Relaxed structures: In2PSb

Biaxial strain was applied to In2PSb in the (11-20) plane. Positive strain is tensile. The atoms and the rest of the lattice relaxed, so that the only stress is the imposed one.

In2PSb (P3m1), -0.5% biaxial strain in the (11-20) plane, relaxed in PBEsol (VASP):
{"group": "Cm", "cell": {"a": 7.528, "b": 4.386, "c": 7.184, "beta": 90.0}, "sites": [["In", "2a", 0.1673, 0.5, 0.0216], ["In", "2a", 0.4997, 0.5, 0.4775], ["P", "2a", 0.0015, 0, 0.123], ["Sb", "2a", 0.1649, 0.5, 0.6299]]}

In2PSb (P3m1), +0.5% biaxial strain in the (11-20) plane, relaxed in PBEsol (VASP):
{"group": "Cm", "cell": {"a": 7.604, "b": 4.351, "c": 7.256, "beta": 90.0}, "sites": [["In", "2a", 0.3338, 0, 0.9793], ["In", "2a", 0.4999, 0.5, 0.5231], ["P", "2a", 0.0012, 0, 0.8759], ["Sb", "2a", 0.3318, 0, 0.3698]]}

In2PSb (P3m1), +1% biaxial strain in the (11-20) plane, relaxed in PBEsol (VASP):
{"group": "Cm", "cell": {"a": 7.641, "b": 4.334, "c": 7.292, "beta": 90.0}, "sites": [["In", "2a", 0.3341, 0, 0.9797], ["In", "2a", 0.4999, 0.5, 0.5234], ["P", "2a", 0.0023, 0, 0.8754], ["Sb", "2a", 0.3305, 0, 0.3696]]}

In2PSb (P3m1), +1% biaxial strain in the (11-20) plane, other dimensions held, relaxed in PBEsol (VASP):
{"group": "Cm", "cell": {"a": 7.641, "b": 4.368, "c": 7.292, "beta": 90.0}, "sites": [["In", "2a", 0, 0, 0.5229], ["In", "2a", 0.3337, 0, 0.9795], ["P", "2a", 0.0012, 0, 0.8755], ["Sb", "2a", 0.3318, 0, 0.3701]]}
